Relaxed structures: MgZrNb2O8

One point defect at a time was put into MgZrNb2O8: O vacancy (site 2 of 4); Mg-on-Nb antisite (site 1 of 2); Mg-on-Nb antisite (site 2 of 2). The perfect cell has 24 atoms. Its lattice was held, and the atoms relaxed.

MgZrNb2O8 (C2), relaxed in r2SCAN:
{"group": "C2", "cell": {"a": 6.863, "b": 10.617, "c": 4.939, "beta": 132.81}, "sites": [["Mg", "2b", 0, 0.1343, 0.5], ["Nb", "2a", 0, 0.3876, 0], ["Nb", "2b", 0, 0.6106, 0.5], ["O", "4c", 0.1785, 0.7132, 0.4219], ["O", "4c", 0.188, 0.2893, 0.9315], ["O", "4c", 0.242, 0.0327, 0.0185], ["O", "4c", 0.2458, 0.4625, 0.4782], ["Zr", "2a", 0, 0.872, 0]]}

MgZrNb2O8 (C2), relaxed in PBEsol:
{"group": "C2", "cell": {"a": 6.824, "b": 10.556, "c": 4.923, "beta": 132.61}, "sites": [["Mg", "2b", 0, 0.1347, 0.5], ["Nb", "2a", 0, 0.3887, 0], ["Nb", "2b", 0, 0.609, 0.5], ["O", "4c", 0.1756, 0.7144, 0.4192], ["O", "4c", 0.1863, 0.2884, 0.9292], ["O", "4c", 0.2417, 0.0316, 0.0159], ["O", "4c", 0.2449, 0.4636, 0.48], ["Zr", "2a", 0, 0.8715, 0]]}

MgZrNb2O8 (C2), relaxed in r2SCAN+rVV10:
{"group": "C2", "cell": {"a": 6.864, "b": 10.552, "c": 4.93, "beta": 133.0}, "sites": [["Mg", "2b", 0, 0.1336, 0.5], ["Nb", "2a", 0, 0.3861, 0], ["Nb", "2b", 0, 0.6117, 0.5], ["O", "4c", 0.1813, 0.7144, 0.4252], ["O", "4c", 0.1896, 0.2879, 0.933], ["O", "4c", 0.2416, 0.0323, 0.0185], ["O", "4c", 0.2455, 0.4635, 0.4769], ["Zr", "2a", 0, 0.8722, 0]]}

A neutral O vacancy (site 2 of 4) in MgZrNb2O8 (C2), 24-atom cell, relaxed in r2SCAN:
23
Lattice="0.1071 -5.3087 3.6225 0.1071 5.3087 3.6225 -6.8628 0 0.0607" pbc="T T T"
O -3.387 -0.419 1.775
Mg -1.704 1.539 1.803
Nb -5.119 1.153 1.879
O -6.625 2.164 2.199
O -5.201 -2.256 3.391
O -1.815 3.084 3.377
O -1.432 -4.965 3.633
Nb -6.703 -1.19 3.576
O -5.04 0.316 3.625
O -1.657 0.384 3.647
Zr -3.282 -1.39 3.661
Zr -6.736 3.958 3.66
Nb -3.313 4.113 3.661
O -5.276 -4.989 3.767
O -1.412 -2.178 3.919
O -4.824 3.038 3.874
O -3.499 -3.076 5.146
O -0.098 2.417 5.249
O -6.697 -0.403 5.398
Nb -1.488 1.135 5.441
O -3.293 -0.382 5.548
Mg -4.977 1.429 5.493
O -2.984 2.214 5.745

A neutral O vacancy (site 2 of 4) in MgZrNb2O8 (C2), 24-atom cell, relaxed in PBEsol:
23
Lattice="0.1093 -5.2782 3.6224 0.1093 5.2782 3.6224 -6.8241 0 0.0555" pbc="T T T"
O -3.369 -0.401 1.774
Mg -1.695 1.513 1.798
Nb -5.089 1.137 1.87
O -3.059 -3.063 2.141
O -6.582 2.161 2.21
O -5.174 -2.252 3.388
O -1.809 3.055 3.376
O -1.422 -4.951 3.628
Nb -6.665 -1.176 3.568
O -5.014 0.305 3.622
O -1.638 0.371 3.636
Zr -3.261 -1.383 3.652
Zr -6.697 3.925 3.655
Nb -3.291 4.105 3.654
O -5.245 -4.968 3.754
O -1.396 -2.167 3.933
O -4.789 3.015 3.882
O -3.482 -3.047 5.134
O -0.107 2.431 5.256
O -6.656 -0.395 5.389
Nb -1.473 1.115 5.433
O -3.262 -0.365 5.534
Mg -4.941 1.419 5.486

A neutral O vacancy (site 2 of 4) in MgZrNb2O8 (C2), 24-atom cell, relaxed in r2SCAN+rVV10:
23
Lattice="0.1042 -5.2759 3.6052 0.1042 5.2759 3.6052 -6.8632 0 0.066" pbc="T T T"
O -3.389 -0.406 1.76
Mg -1.706 1.526 1.795
Nb -5.12 1.155 1.867
O -6.634 2.151 2.197
O -5.2 -2.261 3.399
O -1.812 3.056 3.373
Nb -6.708 -1.196 3.546
O -1.428 -4.932 3.617
Zr -3.285 -1.379 3.642
O -5.043 0.305 3.606
O -1.66 0.379 3.621
Zr -6.742 3.937 3.647
Nb -3.322 4.071 3.641
O -5.273 -4.961 3.741
O -1.419 -2.17 3.91
O -4.836 3.002 3.867
O -3.496 -3.039 5.149
O -0.101 2.426 5.249
O -6.706 -0.393 5.368
Nb -1.492 1.133 5.413
O -3.293 -0.367 5.523
Mg -4.981 1.41 5.468
O -2.992 2.213 5.716

A neutral Mg-on-Nb antisite (site 1 of 2) in MgZrNb2O8 (C2), 24-atom cell, spin-polarized, relaxed in r2SCAN:
24
Lattice="0.1071 -5.3087 3.6225 0.1071 5.3087 3.6225 -6.8628 0 0.0607" pbc="T T T"
O -3.518 -0.481 1.834
Nb -4.99 1.044 1.826
Mg -1.584 1.484 1.822
O -6.774 -0.315 1.948
O -3.187 -3.133 2.195
O -6.306 2.365 2.279
O -1.75 3.045 3.23
O -5.307 -2.244 3.373
O -1.452 -4.943 3.643
Nb 0.107 -1.113 3.623
O -1.694 0.339 3.607
Zr 0.107 4.006 3.623
O -5.197 -4.943 3.663
Zr -3.324 -1.386 3.653
O -4.955 0.339 3.699
Mg -3.324 4.173 3.653
O -1.341 -2.244 3.933
O -4.898 3.045 4.075
O -0.343 2.365 5.027
O -3.462 -3.133 5.111
O 0.125 -0.315 5.357
O -3.131 -0.481 5.472
Nb -1.658 1.044 5.48
Mg -5.065 1.484 5.484

A neutral Mg-on-Nb antisite (site 1 of 2) in MgZrNb2O8 (C2), 24-atom cell, spin-polarized, relaxed in PBEsol:
24
Lattice="0.1093 -5.2782 3.6224 0.1093 5.2782 3.6224 -6.8241 0 0.0555" pbc="T T T"
O -3.453 -0.446 1.81
Nb -4.913 0.995 1.803
Mg -1.617 1.426 1.816
O -6.749 -0.237 1.949
O -3.158 -3.069 2.225
O -6.158 2.422 2.305
O -1.688 2.986 3.21
O -5.309 -2.244 3.33
O -1.439 -4.929 3.639
Nb 0.109 -1.066 3.622
O -1.704 0.292 3.621
Zr 0.109 3.992 3.622
O -5.167 -4.929 3.662
Zr -3.303 -1.358 3.65
O -4.901 0.292 3.679
Mg -3.303 4.039 3.65
O -1.296 -2.244 3.971
O -4.918 2.986 4.09
O -0.447 2.422 4.995
O -3.447 -3.069 5.075
O 0.143 -0.237 5.351
O -3.153 -0.446 5.49
Nb -1.693 0.995 5.497
Mg -4.988 1.426 5.484

A neutral Mg-on-Nb antisite (site 1 of 2) in MgZrNb2O8 (C2), 24-atom cell, spin-polarized, relaxed in r2SCAN+rVV10:
24
Lattice="0.1042 -5.2759 3.6052 0.1042 5.2759 3.6052 -6.8632 0 0.066" pbc="T T T"
O -3.509 -0.465 1.816
Nb -4.988 1.041 1.819
Mg -1.59 1.458 1.814
O -6.778 -0.295 1.95
O -3.19 -3.095 2.182
O -6.302 2.37 2.266
O -1.747 3.01 3.216
O -5.309 -2.243 3.352
O -5.202 -4.917 3.646
O -1.453 -4.917 3.63
Zr -3.327 -1.368 3.638
Nb 0.104 -1.117 3.605
O -1.705 0.327 3.593
Zr 0.104 3.986 3.605
Mg -3.327 4.115 3.638
O -4.95 0.327 3.684
O -1.345 -2.243 3.925
O -4.908 3.01 4.06
O -0.353 2.37 5.01
O -3.465 -3.095 5.095
O 0.123 -0.295 5.327
O -3.146 -0.465 5.461
Nb -1.667 1.041 5.457
Mg -5.065 1.458 5.462

A neutral Mg-on-Nb antisite (site 2 of 2) in MgZrNb2O8 (C2), 24-atom cell, spin-polarized, relaxed in r2SCAN:
24
Lattice="0.1071 -5.3087 3.6225 0.1071 5.3087 3.6225 -6.8628 0 0.0607" pbc="T T T"
O -3.393 -0.338 1.805
Mg -1.662 1.461 1.826
O -6.794 -0.338 1.909
Mg -5.094 1.037 1.857
O -3.125 -3.032 2.168
O -6.65 2.299 2.23
O -5.232 -2.35 3.412
O -1.893 3.155 3.418
O -1.445 -4.87 3.619
Nb -6.594 -1.125 3.593
Zr 0.097 4.002 3.608
Zr -3.314 -1.306 3.667
O -1.773 0.439 3.657
Nb -3.486 4.184 3.743
O -4.988 0.186 3.81
O -1.324 -2.154 3.858
O -4.848 2.959 3.924
O -3.43 -3.01 5.106
O -0.092 2.277 5.107
O -0.012 -0.476 5.346
Nb -1.555 1.152 5.449
Mg -4.986 1.448 5.479
O -3.098 -0.476 5.552
O -4.985 0.186 7.148

A neutral Mg-on-Nb antisite (site 2 of 2) in MgZrNb2O8 (C2), 24-atom cell, spin-polarized, relaxed in PBEsol:
24
Lattice="0.1093 -5.2782 3.6224 0.1093 5.2782 3.6224 -6.8241 0 0.0555" pbc="T T T"
O -3.379 -0.338 1.786
Mg -1.651 1.463 1.825
O -6.748 -0.338 1.919
Mg -5.063 1.085 1.853
O -3.094 -2.972 2.144
O -6.603 2.367 2.197
O -5.172 -2.386 3.392
O -1.886 3.115 3.405
O -1.407 -4.861 3.609
Nb -6.544 -1.162 3.582
Zr 0.097 3.963 3.578
Zr -3.29 -1.315 3.694
O -1.786 0.417 3.664
Nb -3.474 4.116 3.746
O -4.927 0.142 3.811
O -1.308 -2.163 3.867
O -4.845 2.892 3.936
O -3.414 -2.911 5.131
O -0.099 2.306 5.128
O 0.01 -0.414 5.31
Nb -1.542 1.14 5.447
Mg -4.954 1.403 5.475
O -3.094 -0.414 5.585
O -4.981 0.142 7.139

A neutral Mg-on-Nb antisite (site 2 of 2) in MgZrNb2O8 (C2), 24-atom cell, spin-polarized, relaxed in r2SCAN+rVV10:
24
Lattice="0.1042 -5.2759 3.6052 0.1042 5.2759 3.6052 -6.8632 0 0.066" pbc="T T T"
O -3.392 -0.325 1.795
Mg -1.664 1.455 1.819
O -6.799 -0.325 1.909
Mg -5.095 1.04 1.852
O -3.13 -2.991 2.145
O -6.652 2.296 2.209
O -5.226 -2.355 3.403
O -1.893 3.12 3.394
O -1.441 -4.842 3.604
Nb -6.597 -1.139 3.576
O -1.782 0.434 3.64
Zr 0.098 3.981 3.586
Zr -3.321 -1.295 3.658
Nb -3.489 4.137 3.733
O -1.33 -2.156 3.849
O -4.986 0.176 3.793
O -4.861 2.92 3.906
O -3.435 -2.98 5.1
O -0.094 2.285 5.099
O -0.014 -0.457 5.309
Nb -1.56 1.154 5.424
O -3.105 -0.457 5.54
Mg -4.991 1.426 5.457
O -4.996 0.176 7.121
